Computed properties of TiV2SiC4 (Pmm2)

This crystal was built from TiSi3C4 (Pmm2; itself made from SiC by substitution) by replacing 66.7% of the Si by V in an ordered pattern.

The geometry is from r2SCAN (our DFT code, 500 eV cutoff) under symmetry constraints. Values from the hybrid HSE06 (our DFT code), PBEsol (our DFT code) and the machine-learned potential PET-MAD-S 1.6 follow a separate relaxation.

Computing times, on virtual CPUs of a shared AMD EPYC server
Method | k-points | One run
r2SCAN (our DFT code) | 11×6×8 | 58 s on 1 CPU
PBEsol (our DFT code) | 11×6×8 | 39 s on 1 CPU
r2SCAN+rVV10 (our DFT code) | 11×6×8 | 38 s on 1 CPU
r2SCAN-L (VASP) | 11×6×8 | not given
M06-SX (VASP) | 6×3×5 | not given
HSE06 (our DFT code) | 10×6×8 | 63 s on 4 CPUs
PET-MAD-S 1.6 | n/a | under 1 s on 1 CPU
PBEsol+DMFT (w2dynamics) | 12×8×6 | not given
One run is the wall time to compute the 8-atom cell from scratch, at fixed geometry with those k-points, plus any analysis of its bands, orbitals and charges, which differs between methods. DMFT's k-points and times are for primitive cells, which can have fewer atoms, and one run covers its bands and all the iterations of its loop.

The formation energy's elemental references include diamond-cubic C. HSE06 tends to make a metal's bands too wide and its moments too large, so a GGA is often nearer to measurement. The density of states is a broadened average over interpolated bands, and can be 20% or more from the value at the Fermi level itself.

The crystal is orthorhombic (Pmm2). Its primitive cell in POSCAR format:
TiV2SiC4
1.0
3.1545 0 0
0 6.5029 0
0 0 4.4863
C V Si Ti
4 2 1 1
Direct
0 0.7286 0.9953
0.5 0.5 0.4894
0 0.2714 0.9953
0.5 0 0.5263
0.5 0.7485 0.7495
0.5 0.2515 0.7495
0 0.5 0.2553
0 0 0.2393

Property | r2SCAN | HSE06 | PBEsol | PET-MAD-S 1.6
Formation energy (eV/atom) | −0.099 | −0.037 | 0.058 | −0.122
Volume per atom (Å³) | 11.50 | 11.34 | 11.34 | 11.60
Bulk modulus (GPa) | n/a | n/a | 204 | 206
Density of states within 0.4 eV of E_F (states/eV per atom) | 0.44 | 0.28 | 0.46 | n/a
Shear modulus (GPa) | n/a | n/a | 74 | 80
Debye temperature from elasticity (K) | n/a | n/a | 629 | 658

It has no band gap in r2SCAN, and the states at the Fermi level are mainly V d and Ti d. It has none in HSE06 either. Dynamical mean-field theory (PBEsol+DMFT in w2dynamics; U = 3.7 eV and J = 0.57 eV on Ti d; U = 4.9 eV and J = 0.64 eV on V d) describes the paramagnet at 600 K. Such results depend on U and J. The paramagnet is a Fermi liquid. It has a mass enhancement of 1.1 and no large unscreened d moment.

At 0 K, r2SCAN finds no imaginary vibration at the zone centre. Its r2SCAN energy of mixing from TiSi3C4 and TiV3C4 in the Pmm2 structure is +79 meV/atom.